Relaxed structures: Cs3KRb2O6

Biaxial strain was applied to Cs3KRb2O6 in the (001) plane. Positive strain is tensile. Indices refer to the conventional cell of the ordered crystal (Imm2). The atoms and the rest of the lattice relaxed, so that the only stress is the imposed one.

Cs3KRb2O6 (Imm2), relaxed in HSE06 (VASP):
{"group": "Imm2", "cell": {"a": 6.3, "b": 12.721, "c": 7.311}, "sites": [["Cs", "2a", 0, 0, 0.9675], ["Cs", "4d", 0, 0.3332, 0.9789], ["K", "2a", 0, 0, 0.4425], ["O", "4c", 0.1182, 0.5, 0.2344], ["O", "8e", 0.1183, 0.1636, 0.2373], ["Rb", "4d", 0, 0.3326, 0.4651]]}

Cs3KRb2O6 (Imm2), relaxed in r2SCAN (VASP):
{"group": "Imm2", "cell": {"a": 6.284, "b": 12.61, "c": 7.271}, "sites": [["Cs", "2a", 0, 0, 0.0357], ["Cs", "4d", 0, 0.3326, 0.0248], ["K", "2a", 0, 0, 0.5531], ["O", "4c", 0.1205, 0.5, 0.7663], ["O", "8e", 0.1205, 0.1631, 0.762], ["Rb", "4d", 0, 0.3328, 0.5323]]}

Cs3KRb2O6 (Imm2), -1.2% biaxial strain in the (001) plane, relaxed in HSE06 (VASP):
{"group": "Imm2", "cell": {"a": 6.226, "b": 12.569, "c": 7.355}, "sites": [["Cs", "2a", 0, 0, 0.0319], ["Cs", "4d", 0, 0.3331, 0.0213], ["K", "2a", 0, 0, 0.556], ["O", "4c", 0.1196, 0.5, 0.7664], ["O", "8e", 0.1196, 0.1636, 0.7629], ["Rb", "4d", 0, 0.3327, 0.5343]]}

Cs3KRb2O6 (Imm2), -1.2% biaxial strain in the (001) plane, relaxed in PBEsol (VASP):
{"group": "Imm2", "cell": {"a": 6.124, "b": 12.379, "c": 7.251}, "sites": [["Cs", "2a", 0, 0, 0.0335], ["Cs", "4d", 0, 0.3325, 0.0237], ["K", "2a", 0, 0, 0.5517], ["O", "4c", 0.1223, 0.5, 0.7673], ["O", "8e", 0.1223, 0.1633, 0.763], ["Rb", "4d", 0, 0.3328, 0.5323]]}

Cs3KRb2O6 (Imm2), -1.2% biaxial strain in the (001) plane, relaxed in r2SCAN (VASP):
{"group": "Imm2", "cell": {"a": 6.206, "b": 12.461, "c": 7.327}, "sites": [["Cs", "2a", 0, 0, 0.0349], ["Cs", "4d", 0, 0.3325, 0.0248], ["K", "2a", 0, 0, 0.5517], ["O", "4c", 0.1219, 0.5, 0.7672], ["O", "8e", 0.1219, 0.1631, 0.7624], ["Rb", "4d", 0, 0.3328, 0.5318]]}

Cs3KRb2O6 (Imm2), +1.2% biaxial strain in the (001) plane, relaxed in HSE06 (VASP):
{"group": "Imm2", "cell": {"a": 6.377, "b": 12.875, "c": 7.266}, "sites": [["Cs", "2a", 0, 0, 0.0334], ["Cs", "4d", 0, 0.3334, 0.0209], ["K", "2a", 0, 0, 0.5592], ["O", "4c", 0.1169, 0.5, 0.7646], ["O", "8e", 0.117, 0.1636, 0.7624], ["Rb", "4d", 0, 0.3325, 0.5353]]}

Cs3KRb2O6 (Imm2), +1.2% biaxial strain in the (001) plane, relaxed in PBEsol (VASP):
{"group": "Imm2", "cell": {"a": 6.273, "b": 12.68, "c": 7.145}, "sites": [["Cs", "2a", 0, 0, 0.035], ["Cs", "4d", 0, 0.3328, 0.0234], ["K", "2a", 0, 0, 0.5547], ["O", "4c", 0.1195, 0.5, 0.7654], ["O", "8e", 0.1196, 0.1635, 0.7625], ["Rb", "4d", 0, 0.3326, 0.5332]]}

Cs3KRb2O6 (Imm2), +1.2% biaxial strain in the (001) plane, relaxed in r2SCAN (VASP):
{"group": "Imm2", "cell": {"a": 6.357, "b": 12.763, "c": 7.221}, "sites": [["Cs", "2a", 0, 0, 0.0364], ["Cs", "4d", 0, 0.3327, 0.0246], ["K", "2a", 0, 0, 0.5547], ["O", "4c", 0.1192, 0.5, 0.7654], ["O", "8e", 0.1192, 0.1632, 0.7617], ["Rb", "4d", 0, 0.3327, 0.5328]]}

Cs3KRb2O6 (Imm2), +2.4% biaxial strain in the (001) plane, relaxed in HSE06 (VASP):
{"group": "Imm2", "cell": {"a": 6.453, "b": 13.027, "c": 7.223}, "sites": [["Cs", "2a", 0, 0, 0.9657], ["Cs", "4d", 0, 0.3335, 0.9793], ["K", "2a", 0, 0, 0.4391], ["O", "4c", 0.1156, 0.5, 0.2365], ["O", "8e", 0.1157, 0.1636, 0.2379], ["Rb", "4d", 0, 0.3324, 0.4642]]}

Cs3KRb2O6 (Imm2), +2.4% biaxial strain in the (001) plane, relaxed in PBEsol (VASP):
{"group": "Imm2", "cell": {"a": 6.347, "b": 12.831, "c": 7.099}, "sites": [["Cs", "2a", 0, 0, 0.0357], ["Cs", "4d", 0, 0.333, 0.0232], ["K", "2a", 0, 0, 0.5564], ["O", "4c", 0.1182, 0.5, 0.7643], ["O", "8e", 0.1183, 0.1635, 0.7623], ["Rb", "4d", 0, 0.3326, 0.5337]]}

Cs3KRb2O6 (Imm2), +2.4% biaxial strain in the (001) plane, relaxed in r2SCAN (VASP):
{"group": "Imm2", "cell": {"a": 6.433, "b": 12.915, "c": 7.175}, "sites": [["Cs", "2a", 0, 0, 0.0371], ["Cs", "4d", 0, 0.3328, 0.0244], ["K", "2a", 0, 0, 0.5564], ["O", "4c", 0.1179, 0.5, 0.7644], ["O", "8e", 0.118, 0.1632, 0.7614], ["Rb", "4d", 0, 0.3326, 0.5334]]}

Cs3KRb2O6 (Imm2), +2.4% biaxial strain in the (001) plane, other dimensions held, relaxed in HSE06 (VASP):
{"group": "Imm2", "cell": {"a": 6.453, "b": 13.027, "c": 7.311}, "sites": [["Cs", "2a", 0, 0, 0.967], ["Cs", "4d", 0, 0.3338, 0.9812], ["K", "2a", 0, 0, 0.436], ["O", "4c", 0.1156, 0.5, 0.2373], ["O", "8e", 0.1158, 0.1638, 0.2376], ["Rb", "4d", 0, 0.3323, 0.4629]]}

Cs3KRb2O6 (Imm2), +2.4% biaxial strain in the (001) plane, other dimensions held, relaxed in PBEsol (VASP):
{"group": "Imm2", "cell": {"a": 6.347, "b": 12.831, "c": 7.196}, "sites": [["Cs", "2a", 0, 0, 0.9658], ["Cs", "4d", 0, 0.3332, 0.9786], ["K", "2a", 0, 0, 0.4406], ["O", "4c", 0.1182, 0.5, 0.2364], ["O", "8e", 0.1184, 0.1637, 0.2375], ["Rb", "4d", 0, 0.3325, 0.465]]}

Cs3KRb2O6 (Imm2), +2.4% biaxial strain in the (001) plane, other dimensions held, relaxed in r2SCAN (VASP):
{"group": "Imm2", "cell": {"a": 6.433, "b": 12.915, "c": 7.271}, "sites": [["Cs", "2a", 0, 0, 0.9642], ["Cs", "4d", 0, 0.3331, 0.9772], ["K", "2a", 0, 0, 0.4406], ["O", "4c", 0.1179, 0.5, 0.2364], ["O", "8e", 0.118, 0.1634, 0.2384], ["Rb", "4d", 0, 0.3325, 0.4654]]}
